Relaxed structures: GeO2

Shear strain was applied to GeO2 between [100] and [001]. The strain is the decrease of the right angle between them, in hundredths of a radian. Only the atoms relaxed in the strained cells.

GeO2 (P41212), +1.2% shear strain between [100] and [001], relaxed in HSE06 (VASP):
{"group": "P2_1", "cell": {"a": 5.097, "b": 5.097, "c": 7.214, "beta": 90.69}, "sites": [["Ge", "2a", 0.0675, 0.3163, 0.3754], ["Ge", "2a", 0.4351, 0.6837, 0.8747], ["O", "2a", 0.0195, 0.646, 0.4262], ["O", "2a", 0.1044, 0.7313, 0.8246], ["O", "2a", 0.3968, 0.2697, 0.3244], ["O", "2a", 0.4786, 0.353, 0.925]]}

GeO2 (P41212), +1.2% shear strain between [100] and [001], relaxed in PBEsol (VASP):
{"group": "P2_1", "cell": {"a": 4.981, "b": 4.98, "c": 7.185, "beta": 90.69}, "sites": [["Ge", "2a", 0.0757, 0.3245, 0.3755], ["Ge", "2a", 0.427, 0.6756, 0.8745], ["O", "2a", 0.0233, 0.6676, 0.418], ["O", "2a", 0.0829, 0.7263, 0.8325], ["O", "2a", 0.4186, 0.2744, 0.3327], ["O", "2a", 0.4748, 0.3316, 0.9169]]}

GeO2 (P41212), +1.2% shear strain between [100] and [001], relaxed in r2SCAN (VASP):
{"group": "P2_1", "cell": {"a": 4.982, "b": 4.981, "c": 7.101, "beta": 90.69}, "sites": [["Ge", "2a", 0.0785, 0.3272, 0.3756], ["Ge", "2a", 0.4242, 0.6728, 0.8744], ["O", "2a", 0.0239, 0.6689, 0.4174], ["O", "2a", 0.0816, 0.7257, 0.8328], ["O", "2a", 0.4199, 0.2748, 0.3333], ["O", "2a", 0.4745, 0.3304, 0.9164]]}

GeO2 (P41212), +2.4% shear strain between [100] and [001], relaxed in HSE06 (VASP):
{"group": "P2_1", "cell": {"a": 5.098, "b": 5.097, "c": 7.215, "beta": 91.38}, "sites": [["Ge", "2a", 0.0688, 0.3162, 0.3757], ["Ge", "2a", 0.4363, 0.6839, 0.8743], ["O", "2a", 0.0181, 0.6453, 0.4268], ["O", "2a", 0.1048, 0.7312, 0.8247], ["O", "2a", 0.3976, 0.2706, 0.3243], ["O", "2a", 0.4782, 0.3528, 0.9243]]}

GeO2 (P41212), +2.4% shear strain between [100] and [001], relaxed in PBEsol (VASP):
{"group": "P2_1", "cell": {"a": 4.981, "b": 4.98, "c": 7.186, "beta": 91.38}, "sites": [["Ge", "2a", 0.077, 0.3245, 0.376], ["Ge", "2a", 0.4283, 0.6756, 0.8741], ["O", "2a", 0.0227, 0.6672, 0.4186], ["O", "2a", 0.0837, 0.727, 0.8324], ["O", "2a", 0.4194, 0.2746, 0.3328], ["O", "2a", 0.4736, 0.3312, 0.9164]]}

GeO2 (P41212), +2.4% shear strain between [100] and [001], relaxed in r2SCAN (VASP):
{"group": "P2_1", "cell": {"a": 4.982, "b": 4.981, "c": 7.101, "beta": 91.38}, "sites": [["Ge", "2a", 0.0795, 0.3275, 0.3761], ["Ge", "2a", 0.4256, 0.6726, 0.8739], ["O", "2a", 0.0231, 0.6688, 0.418], ["O", "2a", 0.0826, 0.7266, 0.8327], ["O", "2a", 0.4203, 0.2747, 0.3334], ["O", "2a", 0.4731, 0.3298, 0.9159]]}

GeO2 (P41212), +3.6% shear strain between [100] and [001], relaxed in HSE06 (VASP):
{"group": "P2_1", "cell": {"a": 5.098, "b": 5.097, "c": 7.215, "beta": 92.06}, "sites": [["Ge", "2a", 0.0701, 0.3161, 0.3761], ["Ge", "2a", 0.4376, 0.6839, 0.874], ["O", "2a", 0.0181, 0.6448, 0.4276], ["O", "2a", 0.1056, 0.7326, 0.825], ["O", "2a", 0.398, 0.2702, 0.3244], ["O", "2a", 0.4763, 0.3523, 0.9238]]}

GeO2 (P41212), +3.6% shear strain between [100] and [001], relaxed in PBEsol (VASP):
{"group": "P2_1", "cell": {"a": 4.981, "b": 4.98, "c": 7.186, "beta": 92.06}, "sites": [["Ge", "2a", 0.0782, 0.3245, 0.3765], ["Ge", "2a", 0.4296, 0.6756, 0.8737], ["O", "2a", 0.0222, 0.6668, 0.4192], ["O", "2a", 0.0846, 0.7278, 0.8325], ["O", "2a", 0.42, 0.2746, 0.333], ["O", "2a", 0.4722, 0.3307, 0.9158]]}

GeO2 (P41212), +3.6% shear strain between [100] and [001], relaxed in r2SCAN (VASP):
{"group": "P2_1", "cell": {"a": 4.982, "b": 4.981, "c": 7.102, "beta": 92.06}, "sites": [["Ge", "2a", 0.0804, 0.3277, 0.3766], ["Ge", "2a", 0.4274, 0.6725, 0.8734], ["O", "2a", 0.0226, 0.6686, 0.4186], ["O", "2a", 0.0839, 0.7274, 0.8327], ["O", "2a", 0.4206, 0.2746, 0.3336], ["O", "2a", 0.4717, 0.3291, 0.9153]]}
